Relaxed structures: Zr4InC2Se

One point defect at a time was put into Zr4InC2Se: C vacancy; Zr vacancy (site 1 of 2); Zr vacancy (site 2 of 2). The perfect cell has 32 atoms. Its lattice was held, and the atoms relaxed.

A neutral C vacancy in Zr4InC2Se (P-6m2), 32-atom cell, relaxed in r2SCAN:
{"group": "P3m1", "cell": {"a": 6.843, "c": 13.784}, "sites": [["C", "1a", 0, 0, 0.7316], ["C", "3d", 0.0007, 0.5004, 0.2685], ["C", "3d", 0.5001, 0.0003, 0.7316], ["In", "1c", "2/3", "1/3", 0.9985], ["In", "3d", 0.1673, 0.3346, 0.0002], ["Se", "1b", "1/3", "2/3", 0.4982], ["Se", "3d", 0.3328, 0.1664, 0.5], ["Zr", "1b", "1/3", "2/3", 0.1801], ["Zr", "1b", "1/3", "2/3", 0.8191], ["Zr", "1c", "2/3", "1/3", 0.3586], ["Zr", "1c", "2/3", "1/3", 0.643], ["Zr", "3d", 0.1659, 0.3319, 0.6423], ["Zr", "3d", 0.1724, 0.3449, 0.3602], ["Zr", "3d", 0.3327, 0.1664, 0.8196], ["Zr", "3d", 0.3482, 0.1741, 0.1784]]}

A neutral C vacancy in Zr4InC2Se (P-6m2), 32-atom cell, relaxed in PBEsol:
{"group": "P3m1", "cell": {"a": 6.767, "c": 13.687}, "sites": [["C", "1a", 0, 0, 0.7322], ["C", "3d", 0.0009, 0.5005, 0.2678], ["C", "3d", 0.5001, 0.0002, 0.7323], ["In", "1c", "2/3", "1/3", 0.9989], ["In", "3d", 0.1668, 0.3336, 0.0002], ["Se", "1b", "1/3", "2/3", 0.4983], ["Se", "3d", 0.3327, 0.1663, 0.4998], ["Zr", "1b", "1/3", "2/3", 0.1797], ["Zr", "1b", "1/3", "2/3", 0.8195], ["Zr", "1c", "2/3", "1/3", 0.3592], ["Zr", "1c", "2/3", "1/3", 0.6422], ["Zr", "3d", 0.166, 0.3321, 0.6417], ["Zr", "3d", 0.1722, 0.3444, 0.3607], ["Zr", "3d", 0.3329, 0.1664, 0.8198], ["Zr", "3d", 0.347, 0.1735, 0.1784]]}

A neutral C vacancy in Zr4InC2Se (P-6m2), 32-atom cell, relaxed in r2SCAN+SOC:
{"group": "P3m1", "cell": {"a": 6.843, "c": 13.78}, "sites": [["C", "1a", 0, 0, 0.7316], ["C", "3d", 0.0007, 0.5004, 0.2685], ["C", "3d", 0.5001, 0.0003, 0.7317], ["In", "1c", "2/3", "1/3", 0.9986], ["In", "3d", 0.1673, 0.3346, 0.0002], ["Se", "1b", "1/3", "2/3", 0.4982], ["Se", "3d", 0.3328, 0.1664, 0.5], ["Zr", "1b", "1/3", "2/3", 0.18], ["Zr", "1b", "1/3", "2/3", 0.8192], ["Zr", "1c", "2/3", "1/3", 0.3585], ["Zr", "1c", "2/3", "1/3", 0.643], ["Zr", "3d", 0.1659, 0.3319, 0.6424], ["Zr", "3d", 0.1724, 0.3449, 0.3602], ["Zr", "3d", 0.3327, 0.1664, 0.8197], ["Zr", "3d", 0.3482, 0.1741, 0.1783]]}

A neutral Zr vacancy (site 1 of 2) in Zr4InC2Se (P-6m2), 32-atom cell, relaxed in r2SCAN:
{"group": "P3m1", "cell": {"a": 6.843, "c": 13.784}, "sites": [["C", "1c", "2/3", "1/3", 0.2728], ["C", "1c", "2/3", "1/3", 0.7308], ["C", "3d", 0.1571, 0.3141, 0.264], ["C", "3d", 0.1663, 0.3326, 0.7304], ["In", "1b", "1/3", "2/3", 0.0021], ["In", "3d", 0.3422, 0.1711, 0.9998], ["Se", "1a", 0, 0, 0.4997], ["Se", "3d", 0.0049, 0.5025, 0.5021], ["Zr", "1a", 0, 0, 0.1748], ["Zr", "1a", 0, 0, 0.8195], ["Zr", "1b", "1/3", "2/3", 0.6388], ["Zr", "3d", 0.0007, 0.5004, 0.8189], ["Zr", "3d", 0.0092, 0.5046, 0.187], ["Zr", "3d", 0.3281, 0.164, 0.3592], ["Zr", "3d", 0.3374, 0.1687, 0.6395]]}

A neutral Zr vacancy (site 1 of 2) in Zr4InC2Se (P-6m2), 32-atom cell, relaxed in PBEsol:
{"group": "P3m1", "cell": {"a": 6.767, "c": 13.687}, "sites": [["C", "1c", "2/3", "1/3", 0.2721], ["C", "1c", "2/3", "1/3", 0.7313], ["C", "3d", 0.1579, 0.3158, 0.2642], ["C", "3d", 0.1663, 0.3326, 0.7309], ["In", "1b", "1/3", "2/3", 0.0021], ["In", "3d", 0.3412, 0.1706, 0.9999], ["Se", "1a", 0, 0, 0.4998], ["Se", "3d", 0.0065, 0.5032, 0.5013], ["Zr", "1a", 0, 0, 0.1755], ["Zr", "1a", 0, 0, 0.8195], ["Zr", "1b", "1/3", "2/3", 0.6388], ["Zr", "3d", 0.0007, 0.5003, 0.819], ["Zr", "3d", 0.0084, 0.5042, 0.1867], ["Zr", "3d", 0.3289, 0.1645, 0.3599], ["Zr", "3d", 0.3371, 0.1685, 0.6389]]}

A neutral Zr vacancy (site 1 of 2) in Zr4InC2Se (P-6m2), 32-atom cell, relaxed in r2SCAN+SOC:
{"group": "P3m1", "cell": {"a": 6.843, "c": 13.78}, "sites": [["C", "1c", "2/3", "1/3", 0.2727], ["C", "1c", "2/3", "1/3", 0.7309], ["C", "3d", 0.1571, 0.3141, 0.264], ["C", "3d", 0.1663, 0.3326, 0.7305], ["In", "1b", "1/3", "2/3", 0.0021], ["In", "3d", 0.3423, 0.1712, 0.9998], ["Se", "1a", 0, 0, 0.4997], ["Se", "3d", 0.0049, 0.5025, 0.5021], ["Zr", "1a", 0, 0, 0.1747], ["Zr", "1a", 0, 0, 0.8196], ["Zr", "1b", "1/3", "2/3", 0.6388], ["Zr", "3d", 0.0007, 0.5004, 0.819], ["Zr", "3d", 0.0091, 0.5046, 0.1869], ["Zr", "3d", 0.3281, 0.164, 0.3592], ["Zr", "3d", 0.3374, 0.1687, 0.6395]]}

A neutral Zr vacancy (site 2 of 2) in Zr4InC2Se (P-6m2), 32-atom cell, relaxed in r2SCAN:
{"group": "P3m1", "cell": {"a": 6.843, "c": 13.784}, "sites": [["C", "1c", "2/3", "1/3", 0.2647], ["C", "1c", "2/3", "1/3", 0.7295], ["C", "3d", 0.1668, 0.3336, 0.7305], ["C", "3d", 0.1761, 0.3521, 0.2752], ["In", "1b", "1/3", "2/3", 0.9995], ["In", "3d", 0.3348, 0.1674, 0.0018], ["Se", "1a", 0, 0, 0.499], ["Se", "3d", 0.5021, 0.0042, 0.5004], ["Zr", "1a", 0, 0, 0.8184], ["Zr", "1b", "1/3", "2/3", 0.363], ["Zr", "1b", "1/3", "2/3", 0.6406], ["Zr", "3d", 0.0055, 0.5028, 0.1812], ["Zr", "3d", 0.324, 0.162, 0.3534], ["Zr", "3d", 0.3331, 0.1665, 0.6406], ["Zr", "3d", 0.5001, 0.0002, 0.8185]]}

A neutral Zr vacancy (site 2 of 2) in Zr4InC2Se (P-6m2), 32-atom cell, relaxed in PBEsol:
{"group": "P3m1", "cell": {"a": 6.767, "c": 13.687}, "sites": [["C", "1c", "2/3", "1/3", 0.2643], ["C", "1c", "2/3", "1/3", 0.7305], ["C", "3d", 0.1668, 0.3337, 0.7312], ["C", "3d", 0.1752, 0.3505, 0.2738], ["In", "1b", "1/3", "2/3", 0.9998], ["In", "3d", 0.3339, 0.167, 0.0015], ["Se", "1a", 0, 0, 0.4991], ["Se", "3d", 0.5021, 0.0042, 0.5001], ["Zr", "1a", 0, 0, 0.8184], ["Zr", "1b", "1/3", "2/3", 0.3634], ["Zr", "1b", "1/3", "2/3", 0.6401], ["Zr", "3d", 0.0002, 0.5001, 0.8188], ["Zr", "3d", 0.0058, 0.5029, 0.1813], ["Zr", "3d", 0.3251, 0.1626, 0.3543], ["Zr", "3d", 0.3332, 0.1666, 0.6402]]}

A neutral Zr vacancy (site 2 of 2) in Zr4InC2Se (P-6m2), 32-atom cell, relaxed in r2SCAN+SOC:
{"group": "P3m1", "cell": {"a": 6.843, "c": 13.78}, "sites": [["C", "1c", "2/3", "1/3", 0.2646], ["C", "1c", "2/3", "1/3", 0.7296], ["C", "3d", 0.1668, 0.3336, 0.7305], ["C", "3d", 0.176, 0.3521, 0.2752], ["In", "1b", "1/3", "2/3", 0.9994], ["In", "3d", 0.3349, 0.1674, 0.0018], ["Se", "1a", 0, 0, 0.4989], ["Se", "3d", 0.5021, 0.0042, 0.5004], ["Zr", "1a", 0, 0, 0.8186], ["Zr", "1b", "1/3", "2/3", 0.363], ["Zr", "1b", "1/3", "2/3", 0.6407], ["Zr", "3d", 0.0055, 0.5028, 0.181], ["Zr", "3d", 0.324, 0.162, 0.3534], ["Zr", "3d", 0.3331, 0.1665, 0.6407], ["Zr", "3d", 0.5001, 0.0002, 0.8186]]}
